Y2AuCuSb4 (P-4m2)

The starting structure is that of LaCuSb2 (P4/nmm), with La replaced by Y and half of the Cu replaced by Au in one ordered arrangement.

VASP relaxed the cell in PBEsol, with PBE PAW potentials (Cu, Y_sv, Sb, Au), a 500 eV cutoff, Gaussian smearing of 0.1 eV. A copy was also relaxed with the machine-learned potential PET-MAD-S 1.6.

Computing times, on virtual CPUs of a shared server
Method | k-points | One run
PBEsol (VASP) | 8×8×4 | 5.1 min on 1 CPU
PET-MAD-S 1.6 | n/a | under 1 s on 1 CPU
One run is the wall time to compute the 8-atom cell from scratch, at fixed geometry with those k-points, plus any analysis of its bands, orbitals and charges, which differs between methods.

The density of states is a broadened average over interpolated bands, and can be 20% or more from the value at the Fermi level itself.

The crystal is tetragonal (P-4m2). Its primitive cell in fractional coordinates:
a, b, c = 4.295, 4.295, 9.832 Å; α, β, γ = 90°, 90°, 90°
Cu 0.5 0.5 0.5
Y 0 0.5 0.7532
Y 0.5 0 0.2468
Sb 0.5 0.5 0
Sb 0 0 0
Sb 0 0.5 0.3244
Sb 0.5 0 0.6756
Au 0 0 0.5

Method | Formation energy (eV/atom) | Volume per atom (Å³) | Density of states at E_F (states/eV per atom)
PBEsol | −0.679 | 22.67 | 0.30
PET-MAD-S 1.6 | −0.696 | 23.60 | n/a

It has no band gap in PBEsol, and the states at the Fermi level are mainly Sb p and Y d.

At 0 K, PET-MAD-S 1.6 finds almost no stiffness against one strain.